Relaxed structures: Sr2TeSeV4O16

A uniaxial stress strained Sr2TeSeV4O16 along [100]. Positive strain is tensile. Indices refer to the conventional cell of the ordered crystal (C2/m). The atoms and the rest of the lattice relaxed, so that the only stress is the imposed one.

Sr2TeSeV4O16 (C2/m), +0.5% uniaxial strain along [100], relaxed in r2SCAN (VASP):
{"group": "C2/m", "cell": {"a": 16.899, "b": 5.714, "c": 8.616, "beta": 118.85}, "sites": [["O", "4i", 0.0214, 0.5, 0.2927], ["O", "4i", 0.0254, 0, 0.7849], ["O", "4i", 0.2099, 0.5, 0.4384], ["O", "4i", 0.2109, 0, 0.9078], ["O", "8j", 0.1003, 0.2599, 0.6129], ["O", "8j", 0.1078, 0.2471, 0.1327], ["Se", "2d", 0, 0.5, 0.5], ["Sr", "4i", 0.2476, 0.5, 0.7622], ["Te", "2a", 0, 0, 0], ["V", "4i", 0.1092, 0, 0.7296], ["V", "4i", 0.1124, 0.5, 0.2541]]}

Sr2TeSeV4O16 (C2/m), +0.5% uniaxial strain along [100], relaxed in PBEsol (VASP):
{"group": "C2/m", "cell": {"a": 16.932, "b": 5.701, "c": 8.667, "beta": 119.59}, "sites": [["O", "4i", 0.0213, 0.5, 0.2935], ["O", "4i", 0.0258, 0, 0.7863], ["O", "4i", 0.2097, 0.5, 0.4438], ["O", "4i", 0.2115, 0, 0.9123], ["O", "8j", 0.101, 0.2601, 0.6159], ["O", "8j", 0.1087, 0.2469, 0.1365], ["Se", "2d", 0, 0.5, 0.5], ["Sr", "4i", 0.2478, 0.5, 0.763], ["Te", "2a", 0, 0, 0], ["V", "4i", 0.1095, 0, 0.7325], ["V", "4i", 0.1124, 0.5, 0.2571]]}

Sr2TeSeV4O16 (C2/m), +1% uniaxial strain along [100], relaxed in r2SCAN (VASP):
{"group": "C2/m", "cell": {"a": 16.983, "b": 5.707, "c": 8.64, "beta": 119.13}, "sites": [["O", "4i", 0.0214, 0, 0.7935], ["O", "4i", 0.0264, 0.5, 0.2871], ["O", "4i", 0.2094, 0, 0.9403], ["O", "4i", 0.2112, 0.5, 0.4083], ["O", "8j", 0.1002, 0.24, 0.1137], ["O", "8j", 0.1077, 0.253, 0.6343], ["Se", "2a", 0, 0, 0], ["Sr", "4i", 0.2478, 0, 0.263], ["Te", "2d", 0, 0.5, 0.5], ["V", "4i", 0.1093, 0.5, 0.2307], ["V", "4i", 0.1121, 0, 0.7556]]}

Sr2TeSeV4O16 (C2/m), +1% uniaxial strain along [100], relaxed in PBEsol (VASP):
{"group": "C2/m", "cell": {"a": 17.016, "b": 5.693, "c": 8.69, "beta": 119.85}, "sites": [["O", "4i", 0.0215, 0.5, 0.2944], ["O", "4i", 0.027, 0, 0.7886], ["O", "4i", 0.2093, 0.5, 0.4454], ["O", "4i", 0.212, 0, 0.9128], ["O", "8j", 0.1009, 0.2602, 0.6168], ["O", "8j", 0.1086, 0.2468, 0.138], ["Se", "2d", 0, 0.5, 0.5], ["Sr", "4i", 0.248, 0.5, 0.7636], ["Te", "2a", 0, 0, 0], ["V", "4i", 0.1097, 0, 0.7336], ["V", "4i", 0.1121, 0.5, 0.2585]]}

Sr2TeSeV4O16 (C2/m), +1.5% uniaxial strain along [100], relaxed in r2SCAN (VASP):
{"group": "C2/m", "cell": {"a": 17.067, "b": 5.699, "c": 8.661, "beta": 119.36}, "sites": [["O", "4i", 0.0216, 0.5, 0.2943], ["O", "4i", 0.0275, 0, 0.7892], ["O", "4i", 0.209, 0.5, 0.4418], ["O", "4i", 0.2116, 0, 0.9086], ["O", "8j", 0.1001, 0.26, 0.6145], ["O", "8j", 0.1075, 0.2469, 0.1356], ["Se", "2d", 0, 0.5, 0.5], ["Sr", "4i", 0.248, 0.5, 0.7637], ["Te", "2a", 0, 0, 0], ["V", "4i", 0.1094, 0, 0.7317], ["V", "4i", 0.1119, 0.5, 0.2569]]}

Sr2TeSeV4O16 (C2/m), +1.5% uniaxial strain along [100], relaxed in PBEsol (VASP):
{"group": "C2/m", "cell": {"a": 17.1, "b": 5.685, "c": 8.713, "beta": 120.1}, "sites": [["O", "4i", 0.0216, 0.5, 0.2952], ["O", "4i", 0.0283, 0, 0.791], ["O", "4i", 0.2089, 0.5, 0.4472], ["O", "4i", 0.2125, 0, 0.9131], ["O", "8j", 0.1008, 0.2602, 0.6176], ["O", "8j", 0.1085, 0.2467, 0.1396], ["Se", "2d", 0, 0.5, 0.5], ["Sr", "4i", 0.2482, 0.5, 0.7644], ["Te", "2a", 0, 0, 0], ["V", "4i", 0.1099, 0, 0.7347], ["V", "4i", 0.1119, 0.5, 0.2599]]}

Sr2TeSeV4O16 (C2/m), +1.5% uniaxial strain along [100], other dimensions held, relaxed in r2SCAN (VASP):
{"group": "C2/m", "cell": {"a": 17.068, "b": 5.721, "c": 8.624, "beta": 118.96}, "sites": [["O", "4i", 0.0218, 0.5, 0.2935], ["O", "4i", 0.0261, 0, 0.7863], ["O", "4i", 0.2086, 0.5, 0.4388], ["O", "4i", 0.21, 0, 0.908], ["O", "8j", 0.0999, 0.2602, 0.6138], ["O", "8j", 0.1073, 0.2468, 0.1336], ["Se", "2d", 0, 0.5, 0.5], ["Sr", "4i", 0.2478, 0.5, 0.7622], ["Te", "2a", 0, 0, 0], ["V", "4i", 0.1088, 0, 0.7303], ["V", "4i", 0.1118, 0.5, 0.2546]]}

Sr2TeSeV4O16 (C2/m), +1.5% uniaxial strain along [100], other dimensions held, relaxed in PBEsol (VASP):
{"group": "C2/m", "cell": {"a": 17.1, "b": 5.708, "c": 8.675, "beta": 119.7}, "sites": [["O", "4i", 0.0219, 0.5, 0.2946], ["O", "4i", 0.0266, 0, 0.7878], ["O", "4i", 0.2086, 0.5, 0.4441], ["O", "4i", 0.2106, 0, 0.9127], ["O", "8j", 0.1006, 0.2605, 0.6171], ["O", "8j", 0.1082, 0.2466, 0.1374], ["Se", "2d", 0, 0.5, 0.5], ["Sr", "4i", 0.2479, 0.5, 0.7627], ["Te", "2a", 0, 0, 0], ["V", "4i", 0.1091, 0, 0.7333], ["V", "4i", 0.1118, 0.5, 0.2575]]}
